In4Al2As5Sb (P1)

The starting structure is that of InAs (F-43m), with 1/3 of the In replaced by Al and 1/6 of the As replaced by Sb in one ordered arrangement.

Method
Structure relaxed by r2SCAN in the program VASP. Also run on that structure: the hybrid HSE06 (VASP). Relaxed separately: PBEsol (VASP).

Computing times, on virtual CPUs of a shared Intel Xeon server
Method | k-points | One run
r2SCAN (VASP) | 6×4×2 | not given
r2SCAN (GPAW) | 6×4×2 | 9.2 min on 8 CPUs
PBEsol (VASP) | 6×4×2 | not given
mBJ (VASP) | 6×4×2 | not given
HSE06 (VASP) | 3×2×1 | not given
One run is the wall time to compute the 12-atom cell from scratch, at fixed geometry with those k-points, plus any analysis of its bands, orbitals and charges, which differs between methods.

To within 0.02 Å, the relaxed crystal has the higher symmetry Cm. In a test of crystals so near a higher symmetry, about one in twenty had stopped over 1 meV per atom short of its minimum.

Properties
Property | Method and value
Band gap (eV) | r2SCAN gives 0.17, HSE06 gives 0.52, PBEsol gives 0.00
Formation energy (eV/atom) | r2SCAN gives −0.388, PBEsol gives −0.204
Volume per atom (Å³) | r2SCAN gives 27.52, PBEsol gives 27.36
Highest TO phonon at Γ (cm⁻¹) | PBEsol gives 320

The r2SCAN gap is so narrow that the bands may be crossed or inverted. The tight-binding model GFN1-xTB has no result, as it failed a test of convergence.

Stability
At 0 K, PBEsol finds no imaginary vibration at the zone centre.

Structure
data_In4Al2As5Sb
_symmetry_space_group_name_H-M 'P1'
_symmetry_Int_Tables_number 1
_cell_length_a 4.269
_cell_length_b 7.397
_cell_length_c 11.297
_cell_angle_alpha 70.91
_cell_angle_beta 79.11
_cell_angle_gamma 89.99
loop_
_atom_site_label
_atom_site_fract_x
_atom_site_fract_y
_atom_site_fract_z
Al1 0.1237 0.1266 0.7522
Al2 0.4601 0.124 0.0794
As1 0.0037 0.0216 0.9924
As2 0.66 0.0031 0.6798
As3 0.3397 0.0079 0.3201
As4 0.4986 0.4805 0.0032
As5 0.1633 0.4838 0.6736
In1 0.7882 0.1086 0.4229
In2 0.9666 0.6379 0.067
In3 0.6228 0.6183 0.7544
In4 0.2879 0.6365 0.4249
Sb1 0.8354 0.5014 0.3301